Relaxed structures: KCdCO3F

In KCdCO3F, every Cd atom was replaced by Mn, Zn or Hg. Each began in the structure of KCdCO3F, and the atoms and the lattice relaxed within its symmetry.

KCdCO3F (P-6m2), unstable to distortion according to a learned potential, relaxed in r2SCAN (VASP):
{"group": "P-6m2", "cell": {"a": 5.052, "c": 4.436}, "sites": [["C", "1b", 0, 0, 0.5], ["Cd", "1d", "1/3", "2/3", 0.5], ["F", "1c", "1/3", "2/3", 0], ["K", "1e", "2/3", "1/3", 0], ["O", "3k", 0.2945, 0.1472, 0.5]]}

KCdCO3F (P-6m2), unstable to distortion according to a learned potential, relaxed in LDA (VASP):
{"group": "P-6m2", "cell": {"a": 4.966, "c": 4.349}, "sites": [["C", "1b", 0, 0, 0.5], ["Cd", "1d", "1/3", "2/3", 0.5], ["F", "1c", "1/3", "2/3", 0], ["K", "1e", "2/3", "1/3", 0], ["O", "3k", 0.2986, 0.1493, 0.5]]}

KMnCO3F (P-6m2), spin-polarized, not the ground state, unstable to distortion according to a learned potential, relaxed in LDA (VASP):
{"group": "P-6m2", "cell": {"a": 4.911, "c": 4.111}, "sites": [["C", "1b", 0, 0, 0.5], ["F", "1c", "1/3", "2/3", 0], ["K", "1e", "2/3", "1/3", 0], ["Mn", "1d", "1/3", "2/3", 0.5], ["O", "3k", 0.3009, 0.1504, 0.5]]}

KZnCO3F (P-6m2), unstable to distortion according to a learned potential, relaxed in LDA (VASP):
{"group": "P-6m2", "cell": {"a": 4.89, "c": 3.998}, "sites": [["C", "1b", 0, 0, 0.5], ["F", "1c", "1/3", "2/3", 0], ["K", "1e", "2/3", "1/3", 0], ["O", "3k", 0.3016, 0.1508, 0.5], ["Zn", "1d", "1/3", "2/3", 0.5]]}

KHgCO3F (P-6m2), unstable to distortion according to a learned potential, relaxed in LDA (VASP):
{"group": "P-6m2", "cell": {"a": 5.033, "c": 4.465}, "sites": [["C", "1b", 0, 0, 0.5], ["F", "1c", "1/3", "2/3", 0], ["Hg", "1d", "1/3", "2/3", 0.5], ["K", "1e", "2/3", "1/3", 0], ["O", "3k", 0.2952, 0.1476, 0.5]]}

KZnCO3F (P-6m2), held on the lattice of KCdCO3F, relaxed in r2SCAN (VASP):
{"group": "P-6m2", "cell": {"a": 5.052, "c": 4.436}, "sites": [["C", "1b", 0, 0, 0.5], ["F", "1c", "1/3", "2/3", 0], ["K", "1e", "2/3", "1/3", 0], ["O", "3k", 0.2947, 0.1473, 0.5], ["Zn", "1d", "1/3", "2/3", 0.5]]}

KZnCO3F (P-6m2), held on the lattice of KCdCO3F, relaxed in LDA (VASP):
{"group": "P-6m2", "cell": {"a": 4.966, "c": 4.349}, "sites": [["C", "1b", 0, 0, 0.5], ["F", "1c", "1/3", "2/3", 0], ["K", "1e", "2/3", "1/3", 0], ["O", "3k", 0.2988, 0.1494, 0.5], ["Zn", "1d", "1/3", "2/3", 0.5]]}
